FeGeNi4O8 (F-43m)

This crystal was built from FeNi2O4 (Fd-3m) by replacing 50% of the Fe by Ge in an ordered pattern.

Method
PBE: plane-wave DFT (VASP), gave the structure
PET-OMat-S: machine-learned potential, relaxed for itself

Computing times, on virtual CPUs of a shared server
Method | k-points | One run
PBE (VASP) | 7×7×7 | 9.8 min on 8 CPUs
PET-OMat-S | n/a | under 1 s on 1 CPU
One run is the wall time to compute the 14-atom cell from scratch, at fixed geometry with those k-points, plus any analysis of its bands, orbitals and charges, which differs between methods.

PBE often misses the gap of magnetic compounds like this one. Bulk FeGeNi4O8 was computed with parallel spins. At its relaxed geometry under PBE, one antiparallel start ends about 200 meV per magnetic atom lower, so the moment, gap and stability given are not the ground state's.

Properties
Method | Formation energy (eV/atom) | Spin moment per atom (μB) | Volume per atom (Å³) | Bulk modulus (GPa)
PBE | −0.984 | 0.86 | 10.27 | n/a
PET-OMat-S | n/a | n/a | 10.35 | 166

It has no band gap in PBE, and the states at the Fermi level are mainly Ni d, O p and Fe d. In Quantum ESPRESSO, PBE converged to another spin state.

Stability
At 0 K, PET-OMat-S finds no imaginary vibration at the zone centre.

Structure
The crystal is cubic (F-43m). Its primitive cell in POSCAR format:
FeGeNi4O8
1.0
-2.9407 -2.9407 4.1587
-2.9407 2.9407 4.1587
-5.8813 0 0
O Ge Fe Ni
8 1 1 4
Direct
0.8562 0.3813 0.3813
0.8732 0.8732 0.8732
0.3804 0.8732 0.8732
0.8732 0.3804 0.8732
0.8732 0.8732 0.3804
0.3813 0.3813 0.3813
0.3813 0.3813 0.8562
0.3813 0.8562 0.3813
0 0 0
0.25 0.25 0.25
0.6231 0.6231 0.1306
0.1306 0.6231 0.6231
0.6231 0.6231 0.6231
0.6231 0.1306 0.6231